Cd2Zn4SSe5 (Cm)

The starting structure is that of ZnSe (F-43m), with 1/3 of the Zn replaced by Cd and 1/6 of the Se replaced by S in one ordered arrangement.

VASP relaxed the cell in HSE06, with PBE PAW potentials (S, Zn, Se, Cd), a 450 eV cutoff, Gaussian smearing of 0.02 eV, 25% exact exchange screened at 0.2 1/Å, and energies, forces and stresses corrected to twice the k-points along each axis by r2SCAN's change. A copy was also relaxed with r2SCAN (VASP) and the machine-learned potential PET-MAD-S 1.6.

Computing times, on virtual CPUs of a shared Intel Xeon server
Method | k-points | One run
HSE06 (VASP) | 3×3×1 | not given
r2SCAN (VASP) | 6×6×2 | not given
TASK (GPAW) | 6×6×2 | 19 min on 8 CPUs
r2SCANh (VASP) | 4×4×1 | not given
PET-MAD-S 1.6 | n/a | under 1 s on 1 CPU
One run is the wall time to compute the 12-atom cell from scratch, at fixed geometry with those k-points, plus any analysis of its bands, orbitals and charges, which differs between methods. Semilocal runs correct the energies, forces and stresses of HSE06 (VASP) for a coarse k-mesh, and a single run's time leaves them out.

The formation energy's elemental references include the S8 molecule. The HSE06 k-mesh is coarse, which can put its gap about 0.1 eV off.

The crystal is monoclinic (Cm). Its primitive cell in POSCAR format:
Cd2Zn4SSe5
1.0
6.7956 -2.0459 -0.0174
6.7956 2.0459 -0.0174
-4.9691 0 10.5431
S Zn Se Cd
1 4 5 2
Direct
0.5121 0.5121 0.1372
0.662 0.662 0.3373
0.9995 0.9995 0.5054
0.3296 0.3296 0.6605
0.6653 0.6653 0.8227
0.1713 0.1713 0.9443
0.8312 0.8312 0.3071
0.1611 0.1611 0.4583
0.4968 0.4968 0.6241
0.8284 0.8284 0.7804
0.0036 0.0036 0.0027
0.3392 0.3392 0.1701

Method | Band gap (eV) | Formation energy (eV/atom) | Volume per atom (Å³) | Bulk modulus (GPa)
HSE06 | 2.07 | −0.827 | 24.40 | n/a
r2SCAN | 1.53 | −0.818 | 24.10 | n/a
PET-MAD-S 1.6 | n/a | −0.845 | 24.07 | 58

In HSE06 the gap is direct; the valence edge is mainly Se p; the conduction edge is mainly Se s and Zn s. PBEsol in the program GPAW disagrees on the band gap, giving 0.96 eV.

At 0 K, PET-MAD-S 1.6 finds no imaginary vibration at the zone centre.